SrCo2V2O8 (R-3)

The starting structure is that of BaNi2V2O8 (R-3), with Ba replaced by Sr, and Ni replaced by Co.

Method
VASP relaxed the atoms and the lattice in PBE+U, with PBE PAW potentials (O, V_pv, Co, Sr_sv), a 520 eV cutoff, Gaussian smearing of 0.05 eV, U = 3.25 eV on V d, U = 3.32 eV on Co d and 5×5×5 k-points along the computed cell's own vectors. r2SCAN was run once at that geometry, with no U, from the same starting spins. The spins are collinear and spin–orbit coupling is left out, so no moment has an orbital part. An atom's moment is the part within a sphere round it, so the atoms' moments needn't add up to the cell's. In a test, such moments on V to Ni lay typically 0.2 to 0.4 μB from measured ordered moments. In a test, a search of spin orders like the one below ended with antiparallel spins for three in four known antiferromagnets, and with parallel ones for seven in eight ferromagnets.

Computing times, on virtual CPUs of a shared Intel Xeon server
Method | k-points | Work | Runs | Total CPU time
PBE+U (VASP) | 5×5×5 | 1 cell of 13 atoms, relaxed | 35 | 16 h
r2SCAN (VASP) | 5×5×5 | 1 cell of 13 atoms, fixed geometry | 1 | 16 min
A total includes any relaxation, mostly from another method's geometry, and further runs for band edges, spin states, other properties or references, whose cells and meshes can differ.

The PBE+U formation energy is against the pure elements, each relaxed by the same method but with no U on V or Co. It includes the fitted corrections of Wang et al. (2021) that the Materials Project uses: −0.687 eV for each O, −1.700 eV for each V and −1.638 eV for each Co. In a test on known compounds, such values lay typically 0.05 eV per atom from measured enthalpies, and over 0.18 in one case of ten. It doesn't show whether the crystal is stable against other compounds.

Structure
The crystal is trigonal (R-3). Its 13-atom cell in POSCAR format:
SrCo2V2O8
1.0
-5.1046 0 0
2.5523 -4.4207 0
2.5523 1.4736 7.2904
O V Co Sr
8 2 2 1
Direct
0.6877 0.3439 0.0316
0.3123 0.6561 0.9684
0.9078 0.1224 0.3342
0.5488 0.4264 0.3342
0.2119 0.7855 0.3342
0.0922 0.8776 0.6657
0.4512 0.5736 0.6657
0.7881 0.2145 0.6657
0.8421 0.421 0.2631
0.1579 0.579 0.7369
0.6553 0.8277 0.483
0.3447 0.1723 0.517
0 0 0

Spin moments in μB, in the same order of atoms:
PBE+U: 0.00 0.00 0.00 0.00 0.00 0.00 0.00 0.00 0.00 0.00 2.69 −2.69 0.00
r2SCAN: 0.00 0.00 0.00 0.00 0.00 0.00 0.00 0.00 0.00 0.00 2.63 −2.63 0.00

Results
Net spin moment of the 13-atom cell: PBE+U gives 0.00 μB, r2SCAN gives 0.00 μB
Formation energy: PBE+U gives −2.263 eV/atom
Volume: PBE+U gives 12.66 Å³ per atom

In PBE+U the state given has antiparallel spins that cancel, and a gap at the computed k-points. Its spins started with sizes of 4 μB on Co. The crystal was first relaxed from a start with parallel spins, and two other patterns of signs were then tried at that geometry. The lower lay 8 meV per atom of Co below the first state, so it was relaxed in its turn and is the one given. The first had parallel spins, with a net moment of 6.00 μB for this cell. So small a difference leaves the true order open. The relaxation kept the symmetry of the atoms and their starting spins. Any distortions of under 0.02 Å were then averaged out.